Relaxed structures: Ag3Cu3AlSn

One point defect at a time was put into Ag3Cu3AlSn: Al vacancy; Al-on-Cu antisite (site 3 of 3); Sn vacancy. The perfect cell has 32 atoms. Its lattice was held, and the atoms relaxed.

A neutral Al vacancy in Ag3Cu3AlSn (Pm), 32-atom cell, relaxed in r2SCAN:
31
Lattice="4.7656 -4.4116 5.8468 -4.7656 -4.4116 -5.8468 4.8338 4.4116 -5.9014" pbc="T T T"
Ag 1.626 0.034 -8.844
Ag 0.862 -2.206 -7.342
Sn 1.673 -4.429 -5.816
Cu 3.267 -2.206 -5.773
Sn 1.673 0.017 -5.816
Sn -3.147 -4.392 -5.667
Cu 3.281 2.206 -5.695
Cu -1.551 -2.206 -5.513
Cu 5.447 -2.206 -4.538
Cu 5.502 2.206 -4.463
Cu -0.723 -4.446 -4.438
Cu 4.042 -4.41 -4.417
Cu 0.706 -2.206 -4.412
Cu 4.042 -0.001 -4.417
Al 3.326 -2.206 -3.183
Al 3.303 2.206 -3.166
Ag 1.592 -4.381 -3.06
Ag 1.592 -0.03 -3.06
Ag 6.392 -0.034 -2.997
Ag 0.92 -6.617 -1.53
Ag -0.829 -4.391 -1.525
Ag 3.868 -4.441 -1.505
Ag 0.964 -2.206 -1.476
Ag 5.548 -2.206 -1.472
Ag 3.868 0.029 -1.505
Sn 1.619 -4.431 0.18
Cu 3.242 -2.206 0.202
Cu 4.042 -4.377 1.409
Cu 5.488 -2.206 1.46
Al 3.263 -2.206 2.742
Ag 3.937 -4.432 4.322

A neutral Al vacancy in Ag3Cu3AlSn (Pm), 32-atom cell, relaxed in PBE:
31
Lattice="4.8448 -4.4518 5.9164 -4.8448 -4.4518 -5.9164 4.8939 4.4518 -5.9551" pbc="T T T"
Ag 1.641 0.017 -8.942
Ag 0.845 -2.226 -7.399
Sn 1.69 -4.47 -5.884
Sn 1.69 0.018 -5.884
Cu 3.323 -2.226 -5.831
Cu 3.34 2.226 -5.754
Sn -3.206 -4.43 -5.744
Cu -1.575 -2.226 -5.601
Cu -0.747 -4.484 -4.474
Cu 5.517 -2.226 -4.547
Cu 5.567 2.226 -4.49
Cu 4.093 -4.45 -4.448
Cu 0.681 -2.226 -4.434
Cu 4.093 -0.002 -4.448
Al 3.352 -2.226 -3.205
Al 3.339 2.226 -3.181
Ag 1.62 -4.425 -3.094
Ag 1.62 -0.027 -3.094
Ag 6.486 -0.017 -3.025
Ag -0.843 -4.429 -1.554
Ag 0.924 -6.678 -1.543
Ag 3.925 -4.471 -1.522
Ag 0.979 -2.226 -1.486
Ag 5.638 -2.226 -1.493
Ag 3.925 0.019 -1.522
Sn 1.639 -4.473 0.172
Cu 3.299 -2.226 0.211
Cu 4.098 -4.42 1.442
Cu 5.561 -2.226 1.485
Al 3.307 -2.226 2.789
Ag 4.002 -4.474 4.362

A neutral Al-on-Cu antisite (site 3 of 3) in Ag3Cu3AlSn (Pm), 32-atom cell, relaxed in r2SCAN:
32
Lattice="4.7656 -4.4116 5.8468 -4.7656 -4.4116 -5.8468 4.8338 4.4116 -5.9014" pbc="T T T"
Ag 1.661 -0.02 -8.928
Ag 0.963 -2.206 -7.367
Sn 1.617 -4.42 -5.756
Sn 1.617 0.008 -5.756
Cu 3.257 2.206 -5.732
Cu -1.548 -2.206 -5.638
Cu 3.249 -2.206 -5.595
Cu -0.745 -4.415 -4.399
Cu 4.043 -4.406 -4.413
Cu 0.705 -2.206 -4.433
Al 5.5 -2.206 -4.438
Cu 4.043 -0.006 -4.413
Cu 5.454 2.206 -4.435
Al 3.291 2.206 -3.154
Al -1.443 -2.206 -3.075
Ag 6.426 0.02 -3.081
Ag 1.575 -4.43 -3.001
Al 3.167 -2.206 -3.025
Ag 1.575 0.019 -3.001
Ag 3.943 -4.458 -1.557
Ag 5.67 -2.206 -1.575
Ag 3.943 0.047 -1.557
Ag -0.912 -4.474 -1.461
Ag 0.742 -2.206 -1.526
Ag 0.904 -6.617 -1.425
Sn 1.651 -4.305 0.066
Cu 3.379 -2.206 0.076
Sn 1.651 -0.106 0.066
Cu 4.02 -4.408 1.448
Cu 5.524 -2.206 1.43
Al 3.334 -2.206 2.696
Ag 3.853 -4.349 4.386

A neutral Al-on-Cu antisite (site 3 of 3) in Ag3Cu3AlSn (Pm), 32-atom cell, relaxed in PBE:
32
Lattice="4.8448 -4.4518 5.9164 -4.8448 -4.4518 -5.9164 4.8939 4.4518 -5.9551" pbc="T T T"
Ag 1.676 -0.011 -9.035
Ag 0.978 -2.226 -7.449
Sn 1.625 -4.464 -5.821
Sn 1.625 0.012 -5.821
Cu 3.298 2.226 -5.784
Cu -1.558 -2.226 -5.716
Cu 3.299 -2.226 -5.641
Cu 0.701 -2.226 -4.47
Al 5.562 -2.226 -4.478
Cu -0.763 -4.456 -4.434
Cu 4.089 -4.446 -4.446
Cu 4.089 -0.006 -4.446
Cu 5.501 2.226 -4.449
Al 3.31 2.226 -3.166
Al -1.486 -2.226 -3.114
Ag 6.521 0.011 -3.119
Ag 1.601 -4.464 -3.027
Al 3.192 -2.226 -3.031
Ag 1.601 0.012 -3.027
Ag 4.01 -4.501 -1.58
Ag 5.759 -2.226 -1.592
Ag 4.01 0.049 -1.58
Ag -0.932 -4.533 -1.483
Ag 0.707 -2.226 -1.546
Ag 0.925 -6.678 -1.423
Sn 1.684 -4.327 0.054
Cu 3.473 -2.226 0.072
Sn 1.684 -0.125 0.054
Cu 4.081 -4.447 1.482
Cu 5.607 -2.226 1.49
Al 3.365 -2.226 2.728
Ag 3.913 -4.371 4.433

A neutral Sn vacancy in Ag3Cu3AlSn (Pm), 32-atom cell, relaxed in r2SCAN:
31
Lattice="4.7656 -4.4116 5.8468 -4.7656 -4.4116 -5.8468 4.8338 4.4116 -5.9014" pbc="T T T"
Ag 1.666 0 -9.396
Ag 1.03 -2.127 -7.486
Sn 1.545 -4.412 -5.765
Cu -1.383 -2.17 -5.779
Sn 1.593 0 -5.723
Cu 3.24 -2.212 -5.635
Cu 3.24 2.212 -5.635
Cu 3.955 -4.412 -4.457
Cu -0.744 -4.412 -4.425
Cu 0.759 -2.202 -4.354
Cu 5.445 -2.155 -4.442
Cu 4.017 0 -4.433
Cu 5.445 2.155 -4.442
Al -1.525 -2.211 -3.23
Al 3.286 -2.177 -3.051
Al 3.286 2.177 -3.051
Ag 6.382 0 -3.018
Ag 1.539 -4.412 -2.933
Ag 1.587 0 -2.921
Ag -0.992 -4.412 -1.555
Ag 3.999 -4.412 -1.64
Ag 5.796 -2.285 -1.639
Ag 3.838 0 -1.38
Ag 0.874 -6.69 -1.296
Ag 0.874 -2.134 -1.296
Sn 1.692 -4.412 0.131
Cu 3.383 -2.242 0.068
Cu 4.05 -4.412 1.541
Cu 5.524 -2.209 1.493
Al 3.241 -2.201 2.617
Ag 3.869 -4.412 4.456

A neutral Sn vacancy in Ag3Cu3AlSn (Pm), 32-atom cell, relaxed in PBE:
31
Lattice="4.8448 -4.4518 5.9164 -4.8448 -4.4518 -5.9164 4.8939 4.4518 -5.9551" pbc="T T T"
Ag 1.687 0 -9.457
Ag 1.015 -2.159 -7.56
Sn 1.563 -4.452 -5.831
Cu -1.406 -2.189 -5.828
Sn 1.596 0 -5.801
Cu 3.286 -2.225 -5.703
Cu 3.286 2.225 -5.703
Cu -0.758 -4.452 -4.464
Cu 4.026 -4.452 -4.511
Cu 5.504 -2.182 -4.474
Cu 4.062 0 -4.464
Cu 5.504 2.182 -4.474
Cu 0.751 -2.221 -4.384
Al -1.562 -2.232 -3.249
Al 3.312 -2.199 -3.08
Ag 6.479 0 -3.058
Al 3.312 2.199 -3.08
Ag 1.569 -4.452 -2.969
Ag 1.615 0 -2.961
Ag 4.056 -4.452 -1.671
Ag -0.987 -4.452 -1.565
Ag 5.859 -2.292 -1.644
Ag 3.896 0 -1.401
Ag 0.894 -6.757 -1.307
Ag 0.894 -2.147 -1.307
Sn 1.719 -4.452 0.115
Cu 3.439 -2.262 0.088
Cu 5.595 -2.231 1.532
Cu 4.107 -4.452 1.58
Al 3.283 -2.219 2.668
Ag 3.932 -4.452 4.493
